Relaxed structures: La4RuAu3

In La4RuAu3, every Au atom was replaced by Mn, Ni, Zn or Ag. Each began in the structure of La4RuAu3, and the atoms and the lattice relaxed within its symmetry.

La4RuAu3 (Pmm2), relaxed in PBEsol:
{"group": "Pmm2", "cell": {"a": 3.997, "b": 4.712, "c": 10.853}, "sites": [["Au", "1b", 0, 0.5, 0.5793], ["Au", "1c", 0.5, 0, 0.2433], ["Au", "1d", 0.5, 0.5, 0.0758], ["La", "1a", 0, 0, 0.9915], ["La", "1b", 0, 0.5, 0.2918], ["La", "1c", 0.5, 0, 0.5382], ["La", "1d", 0.5, 0.5, 0.798], ["Ru", "1a", 0, 0, 0.7656]]}

La4RuAu3 (Pmm2), relaxed in HSEsol:
{"group": "Pmm2", "cell": {"a": 3.994, "b": 4.776, "c": 10.861}, "sites": [["Au", "1b", 0, 0.5, 0.5819], ["Au", "1c", 0.5, 0, 0.2386], ["Au", "1d", 0.5, 0.5, 0.0765], ["La", "1a", 0, 0, 0.9881], ["La", "1b", 0, 0.5, 0.2907], ["La", "1c", 0.5, 0, 0.5378], ["La", "1d", 0.5, 0.5, 0.799], ["Ru", "1a", 0, 0, 0.771]]}

La4RuNi3 (Pmm2), relaxed in r2SCAN (doubtful: it relaxed to a cell whose proportions differ from the given one's by over 8%):
{"group": "Pmm2", "cell": {"a": 3.931, "b": 4.086, "c": 11.398}, "sites": [["La", "1a", 0, 0, 0.0189], ["La", "1b", 0, 0.5, 0.2945], ["La", "1c", 0.5, 0, 0.5308], ["La", "1d", 0.5, 0.5, 0.7954], ["Ni", "1b", 0, 0.5, 0.5804], ["Ni", "1c", 0.5, 0, 0.2277], ["Ni", "1d", 0.5, 0.5, 0.094], ["Ru", "1a", 0, 0, 0.7418]]}

La4RuNi3 (Pmm2), relaxed in HSE06 (doubtful: it relaxed to a cell whose proportions differ from the given one's by over 8%):
{"group": "Pmm2", "cell": {"a": 3.887, "b": 4.466, "c": 10.518}, "sites": [["La", "1a", 0, 0, 0.0125], ["La", "1b", 0, 0.5, 0.2903], ["La", "1c", 0.5, 0, 0.5299], ["La", "1d", 0.5, 0.5, 0.7966], ["Ni", "1b", 0, 0.5, 0.5751], ["Ni", "1c", 0.5, 0, 0.229], ["Ni", "1d", 0.5, 0.5, 0.0939], ["Ru", "1a", 0, 0, 0.7561]]}

La4RuNi3 (Pmm2), relaxed in HSEsol (doubtful: it relaxed to a cell whose proportions differ from the given one's by over 8%):
{"group": "Pmm2", "cell": {"a": 3.847, "b": 4.391, "c": 10.374}, "sites": [["La", "1a", 0, 0, 0.0138], ["La", "1b", 0, 0.5, 0.2912], ["La", "1c", 0.5, 0, 0.5281], ["La", "1d", 0.5, 0.5, 0.7967], ["Ni", "1b", 0, 0.5, 0.5748], ["Ni", "1c", 0.5, 0, 0.2311], ["Ni", "1d", 0.5, 0.5, 0.0937], ["Ru", "1a", 0, 0, 0.7541]]}

La4RuZn3 (Pmm2), relaxed in HSE06:
{"group": "Pmm2", "cell": {"a": 4.076, "b": 4.724, "c": 11.125}, "sites": [["La", "1a", 0, 0, 0.9834], ["La", "1b", 0, 0.5, 0.3057], ["La", "1c", 0.5, 0, 0.548], ["La", "1d", 0.5, 0.5, 0.8027], ["Ru", "1a", 0, 0, 0.7325], ["Zn", "1b", 0, 0.5, 0.6003], ["Zn", "1c", 0.5, 0, 0.2219], ["Zn", "1d", 0.5, 0.5, 0.0891]]}

La4RuZn3 (Pmm2), relaxed in HSEsol:
{"group": "Pmm2", "cell": {"a": 4.01, "b": 4.657, "c": 11.018}, "sites": [["La", "1a", 0, 0, 0.9831], ["La", "1b", 0, 0.5, 0.3067], ["La", "1c", 0.5, 0, 0.5468], ["La", "1d", 0.5, 0.5, 0.8043], ["Ru", "1a", 0, 0, 0.7311], ["Zn", "1b", 0, 0.5, 0.6006], ["Zn", "1c", 0.5, 0, 0.2208], ["Zn", "1d", 0.5, 0.5, 0.0902]]}

La4RuAg3 (Pmm2), relaxed in r2SCAN:
{"group": "Pmm2", "cell": {"a": 4.077, "b": 4.932, "c": 10.955}, "sites": [["Ag", "1b", 0, 0.5, 0.5848], ["Ag", "1c", 0.5, 0, 0.23], ["Ag", "1d", 0.5, 0.5, 0.0813], ["La", "1a", 0, 0, 0.9838], ["La", "1b", 0, 0.5, 0.2945], ["La", "1c", 0.5, 0, 0.5459], ["La", "1d", 0.5, 0.5, 0.7993], ["Ru", "1a", 0, 0, 0.764]]}

La4RuAg3 (Pmm2), relaxed in HSE06:
{"group": "Pmm2", "cell": {"a": 4.051, "b": 4.989, "c": 11.03}, "sites": [["Ag", "1b", 0, 0.5, 0.5864], ["Ag", "1c", 0.5, 0, 0.2278], ["Ag", "1d", 0.5, 0.5, 0.0807], ["La", "1a", 0, 0, 0.9816], ["La", "1b", 0, 0.5, 0.295], ["La", "1c", 0.5, 0, 0.546], ["La", "1d", 0.5, 0.5, 0.7992], ["Ru", "1a", 0, 0, 0.7667]]}

La4RuAg3 (Pmm2), relaxed in HSEsol:
{"group": "Pmm2", "cell": {"a": 3.998, "b": 4.91, "c": 10.904}, "sites": [["Ag", "1b", 0, 0.5, 0.5872], ["Ag", "1c", 0.5, 0, 0.2269], ["Ag", "1d", 0.5, 0.5, 0.0807], ["La", "1a", 0, 0, 0.9828], ["La", "1b", 0, 0.5, 0.2953], ["La", "1c", 0.5, 0, 0.5448], ["La", "1d", 0.5, 0.5, 0.7998], ["Ru", "1a", 0, 0, 0.766]]}

La4RuNi3 (Pmm2), held on the lattice of La4RuAu3, relaxed in PBEsol:
{"group": "Pmm2", "cell": {"a": 3.998, "b": 4.712, "c": 10.853}, "sites": [["La", "1a", 0, 0, 0.0129], ["La", "1b", 0, 0.5, 0.2784], ["La", "1c", 0.5, 0, 0.5458], ["La", "1d", 0.5, 0.5, 0.8055], ["Ni", "1b", 0, 0.5, 0.6198], ["Ni", "1c", 0.5, 0, 0.1917], ["Ni", "1d", 0.5, 0.5, 0.1024], ["Ru", "1a", 0, 0, 0.7269]]}

La4RuNi3 (Pmm2), held on the lattice of La4RuAu3, relaxed in r2SCAN:
{"group": "Pmm2", "cell": {"a": 4.066, "b": 4.798, "c": 10.954}, "sites": [["La", "1a", 0, 0, 0.0084], ["La", "1b", 0, 0.5, 0.2683], ["La", "1c", 0.5, 0, 0.5549], ["La", "1d", 0.5, 0.5, 0.8145], ["Ni", "1b", 0, 0.5, 0.6395], ["Ni", "1c", 0.5, 0, 0.1764], ["Ni", "1d", 0.5, 0.5, 0.0995], ["Ru", "1a", 0, 0, 0.722]]}

La4RuNi3 (Pmm2), held on the lattice of La4RuAu3, relaxed in HSE06:
{"group": "Pmm2", "cell": {"a": 4.037, "b": 4.85, "c": 10.961}, "sites": [["La", "1a", 0, 0, 0.0096], ["La", "1b", 0, 0.5, 0.2689], ["La", "1c", 0.5, 0, 0.5555], ["La", "1d", 0.5, 0.5, 0.8085], ["Ni", "1b", 0, 0.5, 0.6307], ["Ni", "1c", 0.5, 0, 0.1859], ["Ni", "1d", 0.5, 0.5, 0.0961], ["Ru", "1a", 0, 0, 0.7284]]}

La4RuNi3 (Pmm2), held on the lattice of La4RuAu3, relaxed in HSEsol:
{"group": "Pmm2", "cell": {"a": 3.995, "b": 4.776, "c": 10.861}, "sites": [["La", "1a", 0, 0, 0.0094], ["La", "1b", 0, 0.5, 0.2696], ["La", "1c", 0.5, 0, 0.5549], ["La", "1d", 0.5, 0.5, 0.8088], ["Ni", "1b", 0, 0.5, 0.6289], ["Ni", "1c", 0.5, 0, 0.1843], ["Ni", "1d", 0.5, 0.5, 0.0968], ["Ru", "1a", 0, 0, 0.7307]]}
